Relaxed structures: In3Ga2AlN6

Shear strain was applied to In3Ga2AlN6 between [001] and [010]. The strain is the decrease of the right angle between them, in hundredths of a radian. Indices refer to the conventional cell of the ordered crystal (Cm). Only the atoms relaxed in the strained cells.

In3Ga2AlN6 (Cm), +1.2% shear strain between [001] and [010], relaxed in PBE (VASP):
12
Lattice="-0.0202 -3.3703 0 -1.5867 1.6756 -6.007 8.0672 0.0484 0" pbc="T T T"
Ga 1.596 -1.678 -5.359
N 6.42 0.037 -4.904
In 5.087 -1.643 -4.681
N 1.358 0.008 -4.301
Ga -0.363 0 -3.352
N 4.052 -1.672 -2.839
In 2.782 0.02 -2.663
N -0.497 -1.683 -2.177
In 5.522 -1.655 -1.311
N 1.749 0.004 -0.741
Al 0.759 -1.679 -0.633
N 5.046 0.031 -0.078

In3Ga2AlN6 (Cm), +2.4% shear strain between [001] and [010], relaxed in PBE (VASP):
12
Lattice="-0.0404 -3.3703 0 -1.5765 1.666 -6.007 8.0672 0.0968 0" pbc="T T T"
Ga 1.586 -1.671 -5.359
N 6.42 0.074 -4.904
In 5.076 -1.6 -4.681
N 1.358 0.016 -4.301
Ga -0.363 0.001 -3.352
N 4.042 -1.658 -2.839
In 2.782 0.04 -2.663
N -0.507 -1.68 -2.177
In 5.512 -1.625 -1.311
N 1.75 0.007 -0.741
Al 0.749 -1.673 -0.633
N 5.045 0.061 -0.078

In3Ga2AlN6 (Cm), +3.6% shear strain between [001] and [010], relaxed in PBE (VASP):
12
Lattice="-0.0607 -3.3703 0 -1.5664 1.6564 -6.007 8.0672 0.1452 0" pbc="T T T"
Ga 1.576 -1.664 -5.359
N 6.42 0.112 -4.904
In 5.066 -1.558 -4.681
N 1.358 0.024 -4.3
Ga -0.363 0.001 -3.351
N 4.032 -1.645 -2.84
In 2.782 0.06 -2.663
N -0.517 -1.677 -2.177
In 5.501 -1.595 -1.311
N 1.75 0.011 -0.741
Al 0.738 -1.667 -0.633
N 5.045 0.091 -0.078
